Relaxed structures: Sr2CrVO6

The V and Cr atoms of Sr2CrVO6 were arranged in different patterns on the sites that they share. All patterns used one cell of 20 atoms with 4 of these sites, and the atoms and the lattice relaxed.

Sr2CrVO6 (P4/mmm), P4/mmm order with 67% unlike pairs, spin-polarized, relaxed in PBE (VASP):
{"group": "P4/mmm", "cell": {"a": 5.459, "c": 3.864}, "sites": [["Cr", "1c", 0.5, 0.5, 0], ["O", "1b", 0, 0, 0.5], ["O", "1d", 0.5, 0.5, 0.5], ["O", "4j", 0.246, 0.246, 0], ["Sr", "2e", 0, 0.5, 0.5], ["V", "1a", 0, 0, 0]]}

Sr2CrVO6 (P4/mmm), P4/mmm order with 33% unlike pairs, spin-polarized, relaxed in PBE (VASP):
{"group": "P4/mmm", "cell": {"a": 3.875, "c": 7.671}, "sites": [["Cr", "1b", 0, 0, 0.5], ["O", "2e", 0, 0.5, 0.5], ["O", "2f", 0, 0.5, 0], ["O", "2g", 0, 0, 0.2448], ["Sr", "2h", 0.5, 0.5, 0.2565], ["V", "1a", 0, 0, 0]]}
